Relaxed structures: WTi3O8

Biaxial strain was applied to WTi3O8 in the (010) plane. Positive strain is tensile. Indices refer to the conventional cell of the ordered crystal (C222). On the tetragonal axes of the simpler crystal in which Ti and W aren't told apart, (010) is of the type {001}. The atoms and the rest of the lattice relaxed, so that the only stress is the imposed one.

WTi3O8 (C222), spin-polarized, relaxed in PBEsol (VASP):
{"group": "C222", "cell": {"a": 5.441, "b": 9.463, "c": 5.443}, "sites": [["O", "4g", 0, 0.2902, 0], ["O", "4h", 0, 0.2064, 0.5], ["O", "8l", 0.2491, 0.0373, 0.7484], ["Ti", "2b", 0, 0.5, 0], ["Ti", "4k", 0.25, 0.25, 0.7619], ["W", "2d", 0, 0, 0.5]]}

WTi3O8 (C222), -3% biaxial strain in the (010) plane, spin-polarized, relaxed in PBEsol (VASP):
{"group": "C222", "cell": {"a": 5.277, "b": 10.007, "c": 5.279}, "sites": [["O", "4g", 0, 0.2985, 0], ["O", "4h", 0, 0.199, 0.5], ["O", "8l", 0.2496, 0.0451, 0.7495], ["Ti", "2b", 0, 0.5, 0], ["Ti", "4k", 0.25, 0.25, 0.7586], ["W", "2d", 0, 0, 0.5]]}

WTi3O8 (C222), -1.5% biaxial strain in the (010) plane, spin-polarized, relaxed in PBEsol (VASP):
{"group": "C222", "cell": {"a": 5.358, "b": 9.735, "c": 5.361}, "sites": [["O", "4g", 0, 0.2949, 0], ["O", "4h", 0, 0.2026, 0.5], ["O", "8l", 0.2493, 0.0413, 0.7491], ["Ti", "2b", 0, 0.5, 0], ["Ti", "4k", 0.25, 0.25, 0.7598], ["W", "2d", 0, 0, 0.5]]}

WTi3O8 (C222), +1.5% biaxial strain in the (010) plane, spin-polarized, relaxed in PBEsol (VASP):
{"group": "C222", "cell": {"a": 5.521, "b": 9.226, "c": 5.524}, "sites": [["O", "4g", 0, 0.2854, 0], ["O", "4h", 0, 0.2098, 0.5], ["O", "8l", 0.2488, 0.0336, 0.7474], ["Ti", "2b", 0, 0.5, 0], ["Ti", "4k", 0.25, 0.25, 0.7645], ["W", "2d", 0, 0, 0.5]]}

WTi3O8 (C222), +3% biaxial strain in the (010) plane, spin-polarized, relaxed in PBEsol (VASP):
{"group": "C222", "cell": {"a": 5.603, "b": 9.036, "c": 5.606}, "sites": [["O", "4g", 0, 0.2814, 0], ["O", "4h", 0, 0.2128, 0.5], ["O", "8l", 0.2482, 0.0309, 0.7463], ["Ti", "2b", 0, 0.5, 0], ["Ti", "4k", 0.25, 0.25, 0.7673], ["W", "2d", 0, 0, 0.5]]}

WTi3O8 (C222), +3% biaxial strain in the (010) plane, other dimensions held, spin-polarized, relaxed in PBEsol (VASP):
{"group": "C222", "cell": {"a": 5.603, "b": 9.468, "c": 5.606}, "sites": [["O", "4g", 0, 0.2905, 0], ["O", "4h", 0, 0.2047, 0.5], ["O", "8l", 0.2467, 0.0377, 0.7466], ["Ti", "2b", 0, 0.5, 0], ["Ti", "4k", 0.25, 0.25, 0.7659], ["W", "2d", 0, 0, 0.5]]}
